Relaxed structures: MgZnGa6

In MgZnGa6, one Ga atom in 24 (next to 8 Ga, 2 Mg and 2 Zn) was replaced by Al, Si or Sn. All runs used one cell of 32 atoms, in which the atoms and the lattice relaxed.

MgZnGa6 (P4/mmm), relaxed in r2SCAN:
{"group": "P4/mmm", "cell": {"a": 4.117, "c": 8.2}, "sites": [["Ga", "1c", 0.5, 0.5, 0], ["Ga", "1d", 0.5, 0.5, 0.5], ["Ga", "4i", 0, 0.5, 0.2573], ["Mg", "1a", 0, 0, 0], ["Zn", "1b", 0, 0, 0.5]]}

MgZnGa6 (P4/mmm), relaxed in PBEsol:
{"group": "P4/mmm", "cell": {"a": 4.099, "c": 8.237}, "sites": [["Ga", "1c", 0.5, 0.5, 0], ["Ga", "1d", 0.5, 0.5, 0.5], ["Ga", "4i", 0, 0.5, 0.2575], ["Mg", "1a", 0, 0, 0], ["Zn", "1b", 0, 0, 0.5]]}

MgZnGa6 (P4/mmm), relaxed in r2SCAN+rVV10:
{"group": "P4/mmm", "cell": {"a": 4.108, "c": 8.1}, "sites": [["Ga", "1c", 0.5, 0.5, 0], ["Ga", "1d", 0.5, 0.5, 0.5], ["Ga", "4i", 0, 0.5, 0.2579], ["Mg", "1a", 0, 0, 0], ["Zn", "1b", 0, 0, 0.5]]}

MgZnGa6 (P4/mmm), relaxed in HISS:
{"group": "P4/mmm", "cell": {"a": 4.143, "c": 8.215}, "sites": [["Ga", "1c", 0.5, 0.5, 0], ["Ga", "1d", 0.5, 0.5, 0.5], ["Ga", "4i", 0, 0.5, 0.2572], ["Mg", "1a", 0, 0, 0], ["Zn", "1b", 0, 0, 0.5]]}

MgZnGa6 (P4/mmm), relaxed in HSE06:
{"group": "P4/mmm", "cell": {"a": 4.149, "c": 8.355}, "sites": [["Ga", "1c", 0.5, 0.5, 0], ["Ga", "1d", 0.5, 0.5, 0.5], ["Ga", "4i", 0, 0.5, 0.2554], ["Mg", "1a", 0, 0, 0], ["Zn", "1b", 0, 0, 0.5]]}

Al substituting for Ga (next to 8 Ga, 2 Mg and 2 Zn) in MgZnGa6 (P4/mmm), 1 in 24, relaxed in r2SCAN:
32
Lattice="0 8.1776 0 -8.2422 0 0 4.1211 4.0888 8.2339" pbc="T T T"
Mg -4.121 0.182 0.014
Ga -6.336 2.044 0.027
Ga -1.906 2.044 0.027
Mg -4.121 3.907 0.014
Ga -6.06 6.133 0.021
Ga -2.183 6.133 0.021
Ga -4.121 6.133 2.045
Al 0 2.044 2.099
Ga -6.222 4.073 2.1
Ga -2.021 4.073 2.1
Ga -6.222 8.193 2.1
Ga -2.021 8.193 2.1
Ga 0 6.133 2.214
Ga -4.121 2.044 2.251
Zn 0 4.011 4.137
Zn -4.121 4.171 4.079
Ga -6.145 6.133 4.102
Ga -2.097 6.133 4.102
Zn -4.121 8.095 4.079
Zn 0 8.255 4.137
Ga -1.997 10.222 4.125
Ga 1.997 10.222 4.125
Ga 0 6.133 6.008
Ga -4.121 10.222 5.964
Ga -2.056 4.092 6.123
Ga 2.056 4.092 6.123
Ga -2.056 8.174 6.123
Ga 2.056 8.174 6.123
Ga -4.121 6.133 6.152
Ga 0 10.222 6.236
Mg -4.121 8.347 8.203
Mg -4.121 12.097 8.203

Al substituting for Ga (next to 8 Ga, 2 Mg and 2 Zn) in MgZnGa6 (P4/mmm), 1 in 24, relaxed in PBEsol:
32
Lattice="0 8.1897 0 -8.1845 0 0 4.0923 4.0948 8.2417" pbc="T T T"
Mg -4.092 0.082 0.016
Ga -6.22 2.047 0.029
Ga -1.964 2.047 0.029
Mg -4.092 4.013 0.016
Ga -6.083 6.142 0.011
Ga -2.101 6.142 0.011
Al 0 2.047 2.126
Ga -6.173 4.083 2.112
Ga -2.011 4.083 2.112
Ga -4.092 6.142 2.09
Ga 0 6.142 2.141
Ga -6.173 8.202 2.112
Ga -2.011 8.202 2.112
Ga -4.092 2.047 2.181
Zn -4.092 4.119 4.094
Zn 0 4.068 4.131
Ga -6.123 6.142 4.106
Ga -2.061 6.142 4.106
Zn -4.092 8.165 4.094
Zn 0 8.217 4.131
Ga -2.008 10.237 4.132
Ga 2.008 10.237 4.132
Ga -2.039 4.101 6.121
Ga 2.039 4.101 6.121
Ga -4.092 6.142 6.117
Ga 0 6.142 6.092
Ga -2.039 8.184 6.121
Ga 2.039 8.184 6.121
Ga -4.092 10.237 6.051
Ga 0 10.237 6.193
Mg -4.092 8.263 8.21
Mg -4.092 12.211 8.21

Al substituting for Ga (next to 8 Ga, 2 Mg and 2 Zn) in MgZnGa6 (P4/mmm), 1 in 24, relaxed in HISS:
32
Lattice="0 8.2462 0 -8.2532 0 0 4.1266 4.1231 8.2793" pbc="T T T"
Mg -4.127 0.098 0.016
Ga -6.283 2.062 0.028
Ga -1.97 2.062 0.028
Mg -4.127 4.025 0.016
Ga -6.124 6.185 0.015
Ga -2.129 6.185 0.015
Al 0 2.062 2.116
Ga -6.23 4.109 2.11
Ga -2.024 4.109 2.11
Ga -4.127 6.185 2.085
Ga -6.23 8.261 2.11
Ga -2.024 8.261 2.11
Ga -4.127 2.062 2.193
Ga 0 6.185 2.163
Zn -4.127 4.161 4.106
Ga -6.17 6.185 4.126
Ga -2.083 6.185 4.126
Zn -4.127 8.208 4.106
Ga -2.021 10.308 4.145
Ga 2.021 10.308 4.145
Zn 0 4.079 4.157
Zn 0 8.29 4.157
Ga 0 6.185 6.113
Ga -4.127 10.308 6.069
Ga -2.059 4.128 6.161
Ga 2.059 4.128 6.161
Ga -4.127 6.185 6.16
Ga -2.059 8.242 6.161
Ga 2.059 8.242 6.161
Ga 0 10.308 6.238
Mg -4.127 8.336 8.25
Mg -4.127 12.28 8.25

Al substituting for Ga (next to 8 Ga, 2 Mg and 2 Zn) in MgZnGa6 (P4/mmm), 1 in 24, relaxed in HSE06:
32
Lattice="0 8.2798 0 -8.2854 0 0 4.1427 4.1399 8.3641" pbc="T T T"
Mg -4.143 0.075 0.017
Ga -6.292 2.07 0.028
Ga -1.994 2.07 0.028
Mg -4.143 4.064 0.017
Ga -6.164 6.21 0.012
Ga -2.121 6.21 0.012
Al 0 2.07 2.139
Ga -6.252 4.126 2.126
Ga -2.033 4.126 2.126
Ga -4.143 6.21 2.111
Ga -6.252 8.293 2.126
Ga -2.033 8.293 2.126
Ga -4.143 2.07 2.192
Ga 0 6.21 2.156
Zn 0 4.114 4.192
Zn -4.143 4.162 4.156
Ga -6.199 6.21 4.17
Ga -2.086 6.21 4.17
Zn -4.143 8.258 4.156
Zn 0 8.306 4.192
Ga -2.034 10.35 4.187
Ga 2.034 10.35 4.187
Ga -2.065 4.144 6.23
Ga 2.065 4.144 6.23
Ga -4.143 6.21 6.223
Ga 0 6.21 6.201
Ga -2.065 8.275 6.23
Ga 2.065 8.275 6.23
Ga -4.143 10.35 6.161
Ga 0 10.35 6.296
Mg -4.143 8.346 8.335
Mg -4.143 12.354 8.335

Si substituting for Ga (next to 8 Ga, 2 Mg and 2 Zn) in MgZnGa6 (P4/mmm), 1 in 24, relaxed in r2SCAN:
32
Lattice="0 8.1661 0 -8.2159 0 0 4.108 4.083 8.2662" pbc="T T T"
Mg -4.108 0.193 0.015
Ga -6.309 2.042 0.008
Ga -1.907 2.042 0.008
Mg -4.108 3.89 0.015
Ga -6.01 6.125 0.033
Ga -2.206 6.125 0.033
Si 0 2.042 1.875
Ga -6.197 4.062 2.129
Ga -2.019 4.062 2.129
Ga -4.108 6.125 2.088
Ga -6.197 8.187 2.129
Ga -2.019 8.187 2.129
Ga -4.108 2.042 2.265
Ga 0 6.125 2.282
Ga -1.99 2.042 4.114
Ga 1.99 2.042 4.114
Zn 0 3.951 4.1
Zn -4.108 4.187 4.144
Ga -6.118 6.125 4.146
Ga -2.098 6.125 4.146
Zn -4.108 8.063 4.144
Zn 0 8.298 4.1
Ga 0 6.125 5.994
Ga -4.108 10.208 5.977
Ga -2.05 4.087 6.152
Ga 2.05 4.087 6.152
Ga -4.108 6.125 6.241
Ga -2.05 8.162 6.152
Ga 2.05 8.162 6.152
Ga 0 10.208 6.238
Mg -4.108 8.373 8.26
Mg -4.108 12.042 8.26

Si substituting for Ga (next to 8 Ga, 2 Mg and 2 Zn) in MgZnGa6 (P4/mmm), 1 in 24, relaxed in PBEsol:
32
Lattice="0 8.1783 0 -8.2165 0 0 4.1082 4.0892 8.1991" pbc="T T T"
Mg -4.108 0.094 0.019
Ga -6.24 2.045 0.029
Ga -1.977 2.045 0.029
Mg -4.108 3.995 0.019
Ga -6.096 6.134 0.011
Ga -2.12 6.134 0.011
Si 0 2.045 1.988
Ga -6.198 4.073 2.112
Ga -2.019 4.073 2.112
Ga -4.108 6.134 2.097
Ga -6.198 8.195 2.112
Ga -2.019 8.195 2.112
Ga -4.108 2.045 2.204
Ga 0 6.134 2.179
Ga -1.958 2.045 4.069
Ga 1.958 2.045 4.069
Zn -4.108 4.118 4.095
Zn 0 4.051 4.093
Ga -6.121 6.134 4.105
Ga -2.096 6.134 4.105
Zn -4.108 8.15 4.095
Zn 0 8.217 4.093
Ga 0 6.134 6.029
Ga -4.108 10.223 5.981
Ga -2.048 4.086 6.088
Ga 2.048 4.086 6.088
Ga -4.108 6.134 6.129
Ga -2.048 8.181 6.088
Ga 2.048 8.181 6.088
Ga 0 10.223 6.158
Mg -4.108 8.269 8.19
Mg -4.108 12.176 8.19

Si substituting for Ga (next to 8 Ga, 2 Mg and 2 Zn) in MgZnGa6 (P4/mmm), 1 in 24, relaxed in HISS:
32
Lattice="0 8.2169 0 -8.2517 0 0 4.1258 4.1085 8.2947" pbc="T T T"
Mg -4.126 0.155 0.01
Ga -6.312 2.054 0.032
Ga -1.94 2.054 0.032
Mg -4.126 3.953 0.01
Mg 0 4.272 0
Ga -6.066 6.163 0.021
Ga -2.185 6.163 0.021
Mg 0 8.053 0
Si 0 2.054 1.897
Ga -6.22 4.091 2.132
Ga -2.032 4.091 2.132
Ga -4.126 6.163 2.104
Ga -6.22 8.234 2.132
Ga -2.032 8.234 2.132
Ga -4.126 2.054 2.233
Ga 0 6.163 2.262
Ga -2.017 2.054 4.127
Ga 2.017 2.054 4.127
Zn 0 3.975 4.103
Zn 0 8.351 4.103
Zn -4.126 4.193 4.163
Ga -6.157 6.163 4.159
Ga -2.094 6.163 4.159
Zn -4.126 8.133 4.163
Ga 0 6.163 6.035
Ga -4.126 10.271 6.044
Ga -2.061 4.119 6.176
Ga 2.061 4.119 6.176
Ga -2.061 8.207 6.176
Ga 2.061 8.207 6.176
Ga 0 10.271 6.245
Ga -4.126 6.163 6.259

Si substituting for Ga (next to 8 Ga, 2 Mg and 2 Zn) in MgZnGa6 (P4/mmm), 1 in 24, relaxed in HSE06:
32
Lattice="0 8.2896 0 -8.2965 0 0 4.1483 4.1448 8.3154" pbc="T T T"
Mg -4.148 0.074 0.021
Ga -6.285 2.072 0.029
Ga -2.011 2.072 0.029
Mg -4.148 4.071 0.021
Ga -6.164 6.217 0.013
Ga -2.132 6.217 0.013
Si 0 2.072 1.944
Ga -6.262 4.128 2.134
Ga -2.034 4.128 2.134
Ga -4.148 6.217 2.134
Ga -6.262 8.307 2.134
Ga -2.034 8.307 2.134
Ga -4.148 2.072 2.197
Ga 0 6.217 2.194
Ga -1.981 2.072 4.115
Ga 1.981 2.072 4.115
Zn 0 4.104 4.153
Zn -4.148 4.167 4.155
Ga -6.193 6.217 4.171
Ga -2.103 6.217 4.171
Zn -4.148 8.267 4.155
Zn 0 8.33 4.153
Ga 0 6.217 6.143
Ga -4.148 10.362 6.092
Ga -2.074 4.146 6.191
Ga 2.074 4.146 6.191
Ga -4.148 6.217 6.23
Ga -2.074 8.289 6.191
Ga 2.074 8.289 6.191
Ga 0 10.362 6.248
Mg -4.148 8.372 8.309
Mg -4.148 12.352 8.309

Sn substituting for Ga (next to 8 Ga, 2 Mg and 2 Zn) in MgZnGa6 (P4/mmm), 1 in 24, relaxed in r2SCAN (doubtful: the result may have an error that comes from the set-up or the analysis):
32
Lattice="0 7.9496 0 -8.9202 0 0 4.4601 3.9748 8.0714" pbc="T T T"
Ga -4.46 1.987 1.927
Ga -6.614 4.006 2.034
Ga -2.306 4.006 2.034
Ga 0 5.962 1.996
Ga -6.614 7.918 2.034
Ga -2.306 7.918 2.034
Ga -4.46 5.962 2.28
Sn 0 1.987 2.5
Zn -4.46 3.904 4.033
Ga -2.194 5.962 4.024
Ga 2.194 5.962 4.024
Zn -4.46 8.021 4.033
Ga -6.392 9.937 4.048
Ga -2.528 9.937 4.048
Zn 0 4.3 4.175
Zn 0 7.624 4.175
Ga 0 9.937 5.605
Ga -4.46 5.962 5.763
Ga -2.24 3.968 5.99
Ga 2.24 3.968 5.99
Ga -2.24 7.956 5.99
Ga 2.24 7.956 5.99
Ga -4.46 9.937 6.121
Ga 0 5.962 6.22
Mg 0 8.278 8.001
Mg 0 11.596 8.001
Mg -4.46 4.243 8.058
Ga -2.021 5.962 8.053
Ga 2.021 5.962 8.053
Mg -4.46 7.681 8.058
Ga -2.452 9.937 8.066
Ga 2.452 9.937 8.066

Sn substituting for Ga (next to 8 Ga, 2 Mg and 2 Zn) in MgZnGa6 (P4/mmm), 1 in 24, relaxed in PBEsol (doubtful: the result may have an error that comes from the set-up or the analysis):
32
Lattice="0 7.9468 0 -8.8506 0 0 4.4253 3.9734 8.0708" pbc="T T T"
Ga -4.425 1.987 1.958
Ga -6.577 4.018 2.046
Ga -2.273 4.018 2.046
Ga 0 5.96 2.021
Ga -6.577 7.903 2.046
Ga -2.273 7.903 2.046
Ga -4.425 5.96 2.289
Sn 0 1.987 2.402
Zn -4.425 3.916 4.04
Ga -2.145 5.96 4.042
Ga 2.145 5.96 4.042
Zn -4.425 8.004 4.04
Ga -6.381 9.934 4.043
Ga -2.47 9.934 4.043
Zn 0 4.215 4.147
Zn 0 7.705 4.147
Ga 0 9.934 5.668
Ga -4.425 5.96 5.778
Ga -2.208 3.966 5.995
Ga 2.208 3.966 5.995
Ga -2.208 7.954 5.995
Ga 2.208 7.954 5.995
Ga -4.425 9.934 6.078
Ga 0 5.96 6.161
Mg -4.425 4.177 8.034
Mg -4.425 7.743 8.034
Mg 0 8.22 8.031
Mg 0 11.647 8.031
Ga -2.045 5.96 8.055
Ga 2.045 5.96 8.055
Ga -2.385 9.934 8.056
Ga 2.385 9.934 8.056

Sn substituting for Ga (next to 8 Ga, 2 Mg and 2 Zn) in MgZnGa6 (P4/mmm), 1 in 24, relaxed in r2SCAN+rVV10 (doubtful: the result may have an error that comes from the set-up or the analysis):
32
Lattice="0 7.9104 0 -8.8717 0 0 4.4358 3.9552 8.0366" pbc="T T T"
Ga -4.436 1.978 1.92
Ga -6.581 3.988 2.028
Ga -2.291 3.988 2.028
Ga 0 5.933 1.983
Ga -6.581 7.878 2.028
Ga -2.291 7.878 2.028
Ga -4.436 5.933 2.267
Sn 0 1.978 2.479
Zn -4.436 3.886 4.018
Ga -2.183 5.933 4.01
Ga 2.183 5.933 4.01
Zn -4.436 7.98 4.018
Ga -6.362 9.888 4.03
Ga -2.51 9.888 4.03
Zn 0 4.275 4.151
Zn 0 7.59 4.151
Ga 0 9.888 5.584
Ga -4.436 5.933 5.747
Ga -2.225 3.949 5.965
Ga 2.225 3.949 5.965
Ga -2.225 7.917 5.965
Ga 2.225 7.917 5.965
Ga -4.436 9.888 6.091
Ga 0 5.933 6.191
Mg -4.436 4.215 8.023
Ga -2.014 5.933 8.02
Ga 2.014 5.933 8.02
Mg -4.436 7.65 8.023
Mg 0 8.232 7.969
Ga -2.434 9.888 8.029
Ga 2.434 9.888 8.029
Mg 0 11.544 7.969

Sn substituting for Ga (next to 8 Ga, 2 Mg and 2 Zn) in MgZnGa6 (P4/mmm), 1 in 24, relaxed in HISS (doubtful: the result may have an error that comes from the set-up or the analysis):
32
Lattice="0 8.0016 0 -8.943 0 0 4.4715 4.0008 8.1116" pbc="T T T"
Ga -4.472 2 1.963
Ga 0 6.001 1.991
Ga -6.643 4.039 2.058
Ga -2.3 4.039 2.058
Ga -6.643 7.963 2.058
Ga -2.3 7.963 2.058
Ga -4.472 6.001 2.286
Sn 0 2 2.461
Zn -4.472 3.924 4.062
Ga -2.206 6.001 4.06
Ga 2.206 6.001 4.06
Zn -4.472 8.078 4.062
Ga -6.455 10.002 4.072
Ga -2.488 10.002 4.072
Zn 0 4.297 4.151
Zn 0 7.705 4.151
Ga 0 10.002 5.661
Ga -4.472 6.001 5.815
Ga -2.235 3.993 6.024
Ga 2.235 3.993 6.024
Ga -2.235 8.009 6.024
Ga 2.235 8.009 6.024
Ga -4.472 10.002 6.134
Ga 0 6.001 6.213
Mg -4.472 4.249 8.091
Ga -2.03 6.001 8.1
Ga 2.03 6.001 8.1
Mg -4.472 7.753 8.091
Mg 0 8.308 8.056
Ga -2.442 10.002 8.098
Ga 2.442 10.002 8.098
Mg 0 11.696 8.056

Sn substituting for Ga (next to 8 Ga, 2 Mg and 2 Zn) in MgZnGa6 (P4/mmm), 1 in 24, relaxed in HSE06 (doubtful: the result may have an error that comes from the set-up or the analysis):
32
Lattice="0 8.0504 0 -8.9599 0 0 4.48 4.0252 8.1756" pbc="T T T"
Ga -4.48 2.013 1.995
Ga 0 6.038 2.022
Ga -6.66 4.067 2.067
Ga -2.3 4.067 2.067
Ga -6.66 8.009 2.067
Ga -2.3 8.009 2.067
Ga -4.48 6.038 2.289
Sn 0 2.013 2.429
Zn -4.48 3.956 4.091
Ga -2.207 6.038 4.093
Ga 2.207 6.038 4.093
Zn -4.48 8.119 4.091
Ga -6.493 10.063 4.106
Ga -2.467 10.063 4.106
Zn 0 4.289 4.181
Zn 0 7.787 4.181
Ga 0 10.063 5.75
Ga -4.48 6.038 5.879
Ga -2.236 4.019 6.082
Ga 2.236 4.019 6.082
Ga -2.236 8.056 6.082
Ga 2.236 8.056 6.082
Ga 0 6.038 6.243
Ga -4.48 10.063 6.165
Mg -4.48 4.241 8.146
Mg -4.48 7.835 8.146
Mg 0 8.331 8.132
Mg 0 11.795 8.132
Ga -2.059 6.038 8.165
Ga 2.059 6.038 8.165
Ga -2.423 10.063 8.159
Ga 2.423 10.063 8.159
